Relaxed structures: Sn2S2SeTe

One point defect at a time was put into Sn2S2SeTe: Se vacancy; Te vacancy. The perfect cell has 24 atoms. Its lattice was held, and the atoms relaxed.

Sn2S2SeTe (P3m1), relaxed in PBE+D3(BJ) (VASP):
{"group": "P3m1", "cell": {"a": 3.794, "c": 12.142}, "sites": [["S", "1a", 0, 0, 0.2595], ["S", "1c", "2/3", "1/3", 0.4817], ["Se", "1c", "2/3", "1/3", 0.0074], ["Sn", "1a", 0, 0, 0.6004], ["Sn", "1b", "1/3", "2/3", 0.141], ["Te", "1b", "1/3", "2/3", 0.76]]}

A neutral Se vacancy in Sn2S2SeTe (P3m1), 24-atom cell, relaxed in PBE+D3(BJ) (VASP):
23
Lattice="7.5882 0 0 -3.7941 6.5715 0 0 0 12.142" pbc="T T T"
Se -1.732 5.161 0.014
Se 1.725 5.161 0.014
Se 3.791 2.171 0.089
Sn -0.003 0.189 1.15
Sn -0.003 6.553 1.673
Sn 2.048 3.358 1.917
Sn 5.534 3.358 1.917
S 1.907 1.133 3.072
S 5.675 1.133 3.072
S 3.791 4.709 3.107
S -0.003 4.344 3.186
S -0.003 2.178 5.867
S 3.791 2.204 5.876
S -1.899 5.476 5.895
S 1.893 5.476 5.895
Sn 1.898 1.097 7.307
Sn 5.683 1.097 7.307
Sn -0.003 4.369 7.315
Sn 3.791 4.368 7.366
Te -0.003 0.013 9.303
Te -1.866 3.239 9.265
Te 1.859 3.239 9.265
Te -0.003 6.561 9.253

A neutral Te vacancy in Sn2S2SeTe (P3m1), 24-atom cell, relaxed in PBE+D3(BJ) (VASP):
{"group": "P3m1", "cell": {"a": 7.588, "c": 12.142}, "sites": [["S", "1b", "1/3", "2/3", 0.2546], ["S", "1c", "2/3", "1/3", 0.5014], ["S", "3d", 0.1613, 0.3225, 0.4752], ["S", "3d", 0.34, 0.17, 0.2591], ["Se", "1c", "2/3", "1/3", 0.0017], ["Se", "3d", 0.1627, 0.3254, 0.0071], ["Sn", "1a", 0, 0, 0.1466], ["Sn", "1b", "1/3", "2/3", 0.5698], ["Sn", "3d", 0.3279, 0.164, 0.6094], ["Sn", "3d", 0.5006, 0.0011, 0.1372], ["Te", "3d", 0.0454, 0.5227, 0.7673]]}
